Computed properties of RbNaZn2Sb2 (P-3m1)

RbNaZn2Sb2 was derived from RbNaZn2P2 (P-3m1) by replacing P by Sb.

The geometry is from HSE06 (VASP, 450 eV cutoff) under symmetry constraints. Single-point runs followed with G0W0@HSE06 (VASP). Values from r2SCAN (VASP) and the machine-learned potential PET-OMat-S follow a separate relaxation.

Computing times, on virtual CPUs of a shared Intel Xeon server
Method | k-points | One run
HSE06 (VASP) | 6×6×3 | 10 min on 16 CPUs
r2SCAN (VASP) | 7×7×3 | 3.8 min on 1 CPU
SCAN (VASP) | 7×7×3 | 7.4 min on 1 CPU
r2SCANh (VASP) | 4×4×2 | 2.8 min on 8 CPUs
G0W0@HSE06 (VASP) | 3×3×1 | 6.5 min on 16 CPUs
evGW0@PBEsol (VASP) | 3×3×1 | 9.2 min on 16 CPUs
PET-OMat-S | n/a | under 1 s on 1 CPU
One run is the wall time to compute the 6-atom cell from scratch, at fixed geometry with those k-points, plus any analysis of its bands, orbitals and charges, which differs between methods. Semilocal runs correct the energies, forces and stresses of HSE06 (VASP) and r2SCANh (VASP) for a coarse k-mesh, and a single run's time leaves them out.

The G0W0@HSE06 gap is rough, as its basis and k-mesh aren't fully converged. Spin-orbit coupling is left out of the properties listed below, though the crystal holds Sb.

The crystal is trigonal, P-3m1 (No. 164), with a = 4.537 Å, c = 10.077 Å. Its sites are Na 1b (0, 0, 1/2); Sb 2d (2/3, 1/3, 0.2780); Zn 2d (1/3, 2/3, 0.2964); Rb 1a (0, 0, 0).

Property | Method and value
Band gap (eV) | HSE06 gives 1.27, G0W0@HSE06 gives 1.51, r2SCAN gives 0.99
Formation energy (eV/atom) | HSE06 gives −0.432, r2SCAN gives −0.463, PET-OMat-S gives −0.333
Volume per atom (Å³) | HSE06 gives 29.94, r2SCAN gives 29.45, PET-OMat-S gives 30.66
Bulk modulus (GPa) | PET-OMat-S gives 24
Harmonic-mean electron mass (m_e) | r2SCAN gives 0.084
Harmonic-mean hole mass (m_e) | r2SCAN gives 0.14

In HSE06 the valence edge is mainly Sb p; the conduction edge is mainly Sb s and Zn s. The self-consistent evGW0@PBEsol in the program VASP gives a band gap of 1.20 eV. GAM typically makes a semiconductor's gap 0.7 eV too narrow. GAM in the program VASP disagrees on the band gap, giving 0.30 eV. All-electron LDA (VWN) in the program FLEUR disagrees on the band gap, giving 0.35 eV.

At 0 K, PBEsol in the program Quantum ESPRESSO finds no imaginary vibration at the zone centre.